Relaxed structures: Sn2S3Se

A uniaxial stress strained a sheet of Sn2S3Se along a shortest lattice vector. Positive strain is tensile. The atoms and the rest of the lattice relaxed, so that the only stress is the imposed one.

A sheet of Sn2S3Se, relaxed in LDA (GPAW):
12
Lattice="3.6528 0 0 0 12.6319 0 0 0 16.2711" pbc="T T F"
Se 1.826 7.352 6.504
S 0 10.573 6.645
S 1.826 1.063 6.693
S 0 4.174 6.725
Sn 0 0 8.136
Sn 0 6.316 8.136
Sn 1.826 9.505 8.092
Sn 1.826 3.127 8.179
S 0 8.458 9.546
S 0 2.059 9.626
S 1.826 11.569 9.578
Se 1.826 5.28 9.767

A sheet of Sn2S3Se, +1.5% uniaxial strain along a shortest lattice vector, relaxed in r2SCAN (VASP):
12
Lattice="3.7694 0 0 0 12.7944 0 0 0 16.2711" pbc="T T F"
Se 1.885 7.45 6.515
S 1.885 1.074 6.702
S 0 4.225 6.734
S 0 10.71 6.659
Sn 0 0 8.136
Sn 0 6.397 8.136
Sn 1.885 9.632 8.098
Sn 1.885 3.163 8.173
S 0 8.569 9.537
S 0 2.084 9.612
S 1.885 11.72 9.569
Se 1.885 5.344 9.757

A sheet of Sn2S3Se, +1.5% uniaxial strain along a shortest lattice vector, relaxed in PBEsol (VASP):
12
Lattice="3.7419 0 0 0 12.7028 0 0 0 16.2711" pbc="T T F"
Se 1.871 7.394 6.502
S 0 10.63 6.647
S 1.871 1.065 6.69
S 0 4.195 6.721
Sn 0 0 8.136
Sn 0 6.351 8.136
Sn 1.871 9.561 8.098
Sn 1.871 3.142 8.173
S 0 2.073 9.624
S 0 8.508 9.55
S 1.871 11.638 9.581
Se 1.871 5.309 9.769

A sheet of Sn2S3Se, +1.5% uniaxial strain along a shortest lattice vector, relaxed in LDA (CP2K):
12
Lattice="3.7112 0 0 0 12.5987 0 0 0 16.2711" pbc="T T F"
Se 1.856 7.331 6.517
S 1.856 1.06 6.701
S 0 4.16 6.731
S 0 10.546 6.653
Sn 0 0 8.136
Sn 0 6.299 8.136
Sn 1.856 9.481 8.094
Sn 1.856 3.118 8.177
S 0 8.439 9.54
S 0 2.053 9.618
S 1.856 11.539 9.57
Se 1.856 5.268 9.754

A sheet of Sn2S3Se, +3% uniaxial strain along a shortest lattice vector, relaxed in r2SCAN (VASP):
12
Lattice="3.8251 0 0 0 12.7457 0 0 0 16.2711" pbc="T T F"
Se 1.913 7.423 6.522
S 1.913 1.07 6.708
S 0 4.21 6.74
S 0 10.67 6.667
Sn 0 0 8.136
Sn 0 6.373 8.136
Sn 1.913 9.596 8.101
Sn 1.913 3.15 8.17
S 0 8.536 9.531
S 0 2.075 9.604
S 1.913 11.676 9.563
Se 1.913 5.323 9.749

A sheet of Sn2S3Se, +3% uniaxial strain along a shortest lattice vector, relaxed in PBEsol (VASP):
12
Lattice="3.7971 0 0 0 12.6554 0 0 0 16.2711" pbc="T T F"
Se 1.899 7.366 6.51
S 1.899 1.059 6.696
S 0 4.179 6.726
S 0 10.589 6.656
Sn 0 0 8.136
Sn 0 6.328 8.136
Sn 1.899 9.526 8.102
Sn 1.899 3.13 8.169
S 0 8.477 9.545
S 0 2.067 9.615
S 1.899 11.596 9.575
Se 1.899 5.29 9.761

A sheet of Sn2S3Se, +3% uniaxial strain along a shortest lattice vector, relaxed in LDA (CP2K):
12
Lattice="3.766 0 0 0 12.5539 0 0 0 16.2711" pbc="T T F"
Se 1.883 7.305 6.525
S 1.883 1.055 6.706
S 0 4.145 6.736
S 0 10.507 6.661
Sn 0 0 8.136
Sn 0 6.277 8.136
Sn 1.883 9.448 8.097
Sn 1.883 3.106 8.174
S 0 8.409 9.535
S 0 2.047 9.61
S 1.883 11.499 9.565
Se 1.883 5.249 9.746

A sheet of Sn2S3Se, +6% uniaxial strain along a shortest lattice vector, relaxed in r2SCAN (VASP):
12
Lattice="3.9365 0 0 0 12.6458 0 0 0 16.2711" pbc="T T F"
Se 1.968 7.369 6.537
S 1.968 1.064 6.719
S 0 4.182 6.75
S 0 10.589 6.683
Sn 0 0 8.136
Sn 0 6.323 8.136
Sn 1.968 9.52 8.107
Sn 1.968 3.126 8.165
S 0 8.463 9.521
S 0 2.057 9.588
S 1.968 11.582 9.552
Se 1.968 5.277 9.734

A sheet of Sn2S3Se, +6% uniaxial strain along a shortest lattice vector, relaxed in PBEsol (VASP):
12
Lattice="3.9077 0 0 0 12.5566 0 0 0 16.2711" pbc="T T F"
Se 1.954 7.309 6.527
S 1.954 1.049 6.708
S 0 4.148 6.736
S 0 10.505 6.674
Sn 0 0 8.136
Sn 0 6.278 8.136
Sn 1.954 9.451 8.108
Sn 1.954 3.105 8.163
S 0 8.408 9.535
S 0 2.052 9.597
S 1.954 11.507 9.563
Se 1.954 5.247 9.744

A sheet of Sn2S3Se, +6% uniaxial strain along a shortest lattice vector, relaxed in LDA (GPAW):
12
Lattice="3.872 0 0 0 12.4393 0 0 0 16.2711" pbc="T T F"
Se 1.936 7.237 6.538
S 1.936 1.039 6.718
S 0 4.107 6.746
S 0 10.404 6.68
Sn 0 0 8.136
Sn 0 6.22 8.136
Sn 1.936 9.362 8.104
Sn 1.936 3.078 8.167
S 0 8.332 9.525
S 0 2.035 9.591
S 1.936 11.401 9.553
Se 1.936 5.202 9.733

A sheet of Sn2S3Se, +6% uniaxial strain along a shortest lattice vector, other dimensions held, relaxed in r2SCAN (VASP):
12
Lattice="3.9365 0 0 0 12.8429 0 0 0 16.2711" pbc="T T F"
Se 1.968 7.49 6.549
S 1.968 1.081 6.727
S 0 10.756 6.697
S 0 4.251 6.757
Sn 0 0 8.136
Sn 0 6.421 8.136
Sn 1.968 9.671 8.113
Sn 1.968 3.172 8.159
S 0 8.592 9.514
S 1.968 11.762 9.544
S 0 2.087 9.574
Se 1.968 5.353 9.722

A sheet of Sn2S3Se, +6% uniaxial strain along a shortest lattice vector, other dimensions held, relaxed in PBEsol (VASP):
12
Lattice="3.9077 0 0 0 12.7494 0 0 0 16.2711" pbc="T T F"
Se 1.954 7.429 6.538
S 1.954 1.067 6.716
S 0 4.218 6.744
S 0 10.67 6.688
Sn 0 0 8.136
Sn 0 6.375 8.136
Sn 1.954 9.598 8.113
Sn 1.954 3.151 8.158
S 0 8.532 9.527
S 0 2.08 9.583
S 1.954 11.682 9.555
Se 1.954 5.32 9.733

A sheet of Sn2S3Se, +6% uniaxial strain along a shortest lattice vector, other dimensions held, relaxed in LDA (CP2K):
12
Lattice="3.8757 0 0 0 12.6431 0 0 0 16.2711" pbc="T T F"
Se 1.938 7.364 6.55
S 1.938 1.063 6.725
S 0 10.585 6.69
S 0 4.182 6.752
Sn 0 0 8.136
Sn 0 6.322 8.136
Sn 1.938 9.516 8.107
Sn 1.938 3.127 8.164
S 0 8.461 9.519
S 1.938 11.58 9.546
S 0 2.059 9.582
Se 1.938 5.279 9.721
